Monoclinic AgIn4 from first principles

This crystal was modelled from CuIn4 (C2/m; itself made from In by substitution) by replacing Cu by Ag.

Method
Structure relaxed by PBEsol in the program VASP. Relaxed separately: the machine-learned potential PET-OMat-S.

Computing times, on virtual CPUs of a shared server
Method | k-points | One run
PBEsol (VASP) | 14×14×4 | 2.2 min on 4 CPUs
PET-OMat-S | n/a | under 1 s on 1 CPU
One run is the wall time to compute the 5-atom cell from scratch, at fixed geometry with those k-points, plus any analysis of its bands, orbitals and charges, which differs between methods.

The cell's proportions changed by 24% as it relaxed. The density of states is a broadened average over interpolated bands, and can be 20% or more from the value at the Fermi level itself.

Structure
Monoclinic, C2/m (No. 12), with a = 5.586 Å, b = 3.262 Å, c = 12.843 Å, β = 93.9°
Ag 2b (0, 1/2, 0)
In 4i (0.245, 0, 0.3881), 4i (0.137, 0, 0.8232)

Stability
At 0 K, PET-OMat-S finds almost no stiffness against one strain.

Properties
Property | PBEsol | PET-OMat-S
Formation energy (eV/atom) | 0.017 | 0.015
Volume per atom (Å³) | 23.35 | 25.22
Density of states at E_F (states/eV per atom) | 0.40 | n/a

It has no band gap in PBEsol, and the states at the Fermi level are mainly In p and In s.